Relaxed structures: ScAl2BN4

In ScAl2BN4, every Al atom was replaced by Ga or In. Each began in the structure of ScAl2BN4, and the atoms and the lattice relaxed within its symmetry.

ScAl2BN4 (Pm), unstable to distortion according to a learned potential, relaxed in PBE (VASP):
{"group": "Pm", "cell": {"a": 4.74, "b": 3.086, "c": 5.563, "beta": 90.01}, "sites": [["Al", "1a", 0.5048, 0, 0.1466], ["Al", "1b", 0.5107, 0.5, 0.6808], ["B", "1a", 0.9916, 0, 0.8474], ["N", "1a", 0.1063, 0, 0.1056], ["N", "1a", 0.6614, 0, 0.8335], ["N", "1b", 0.1089, 0.5, 0.7115], ["N", "1b", 0.571, 0.5, 0.3381], ["Sc", "1b", 0.0253, 0.5, 0.3366]]}

ScGa2BN4 (Pm), unstable to distortion according to a learned potential, relaxed in PBE (VASP):
{"group": "Pm", "cell": {"a": 4.879, "b": 3.131, "c": 5.623, "beta": 90.06}, "sites": [["B", "1a", 0.993, 0, 0.8493], ["Ga", "1a", 0.5014, 0, 0.146], ["Ga", "1b", 0.5047, 0.5, 0.6827], ["N", "1a", 0.1014, 0, 0.1053], ["N", "1a", 0.6731, 0, 0.8335], ["N", "1b", 0.1037, 0.5, 0.7106], ["N", "1b", 0.5838, 0.5, 0.3382], ["Sc", "1b", 0.0189, 0.5, 0.3344]]}

ScGa2BN4 (Pm), held on the lattice of ScAl2BN4, relaxed in PBE (VASP):
{"group": "Pm", "cell": {"a": 4.74, "b": 3.086, "c": 5.563, "beta": 90.01}, "sites": [["B", "1a", 0.9938, 0, 0.8467], ["Ga", "1a", 0.5054, 0, 0.1457], ["Ga", "1b", 0.5052, 0.5, 0.6825], ["N", "1a", 0.0992, 0, 0.1047], ["N", "1a", 0.6699, 0, 0.8323], ["N", "1b", 0.1002, 0.5, 0.7125], ["N", "1b", 0.5807, 0.5, 0.3397], ["Sc", "1b", 0.0255, 0.5, 0.3359]]}
